Relaxed structures: CrFeCuIn

Hydrostatic pressure was applied to CrFeCuIn. The atoms and the lattice relaxed at each pressure.

CrFeCuIn (P4mm), at 2 GPa, spin-polarized, not the ground state, relaxed in PBEsol (VASP):
{"group": "P4mm", "cell": {"a": 3.105, "c": 5.735}, "sites": [["Cr", "1a", 0, 0, 0.5361], ["Cu", "1b", 0.5, 0.5, 0.7555], ["Fe", "1a", 0, 0, 0.9678], ["In", "1b", 0.5, 0.5, 0.2406]]}

CrFeCuIn (P4mm), at 4 GPa, spin-polarized, not the ground state, relaxed in PBEsol (VASP):
{"group": "P4mm", "cell": {"a": 3.094, "c": 5.689}, "sites": [["Cr", "1a", 0, 0, 0.5365], ["Cu", "1b", 0.5, 0.5, 0.7549], ["Fe", "1a", 0, 0, 0.9679], ["In", "1b", 0.5, 0.5, 0.2407]]}

CrFeCuIn (P4mm), at 8 GPa, spin-polarized, not the ground state, relaxed in PBEsol (VASP):
{"group": "P4mm", "cell": {"a": 3.073, "c": 5.616}, "sites": [["Cr", "1a", 0, 0, 0.5372], ["Cu", "1b", 0.5, 0.5, 0.7541], ["Fe", "1a", 0, 0, 0.9679], ["In", "1b", 0.5, 0.5, 0.2408]]}
